Crystal record: Ca2ScWO6 (C2/m)

The starting structure is a calculated one from the Alexandria database (agm002298705).

The geometry is from r2SCAN (500 eV cutoff) under symmetry constraints. Values from the hybrid HSE06, PBEsol and the hybrid HSE12+SOC follow a separate relaxation.

Computing times, on virtual CPUs of a shared AMD EPYC server
Method | k-points | One run
r2SCAN | 7×7×7 | 74 s on 1 CPU
PBEsol | 7×7×7 | 44 s on 1 CPU
r2SCAN+D3(BJ)-ATM | 7×7×7 | 45 s on 1 CPU
HSE12+SOC | 7×7×7 | 4.3 min on 16 CPUs
HSE06 | 7×7×7 | 73 s on 6 CPUs
One run is the wall time to compute the 10-atom cell from scratch, at fixed geometry with those k-points, plus any analysis of its bands, orbitals and charges, which differs between methods.

HSE06 tends to make a metal's bands too wide and its moments too large, so a GGA is often nearer to measurement. HSE12+SOC tends to make a metal's bands too wide and its moments too large, so a GGA is often nearer to measurement. HSE12 is a refit of the screened hybrid HSE06, with more exact exchange. The density of states is a broadened average over interpolated bands, and can be 20% or more from the value at the Fermi level itself.

Property | r2SCAN | HSE06 | PBEsol | HSE12+SOC
Formation energy (eV/atom) | −3.115 | −2.898 | −2.953 | n/a
Volume per atom (Å³) | 12.14 | 12.12 | 12.00 | 12.06
Bulk modulus (GPa) | n/a | n/a | 169 | n/a
Density of states within 0.4 eV of E_F (states/eV per atom) | 0.37 | 0.26 | 0.36 | 0.20
Shear modulus (GPa) | n/a | n/a | 80 | n/a
Debye temperature from elasticity (K) | n/a | n/a | 547 | n/a

It has no band gap in r2SCAN, and the states at the Fermi level are mainly W d. It has none in HSE12+SOC or HSE06 either.

At 0 K, r2SCAN finds no imaginary vibration at the zone centre, though the machine-learned potential SevenNet-l3i5 finds it unstable, with imaginary vibration in a supercell of 80 atoms (down to 100i cm⁻¹).

The crystal is monoclinic (C2/m). Its primitive cell in fractional coordinates:
a, b, c = 5.567, 5.567, 5.564 Å; α, β, γ = 120.43°, 120.43°, 60.26°
O 0.2608 0.2608 0.36
O 0.7392 0.7392 0.64
O 0.799 0.3107 0.7958
O 0.201 0.6893 0.2042
O 0.6893 0.201 0.2042
O 0.3107 0.799 0.7958
Ca 0.2486 0.2486 0.7681
Ca 0.7514 0.7514 0.2319
Sc 0 0 0
W 0.5 0.5 0.5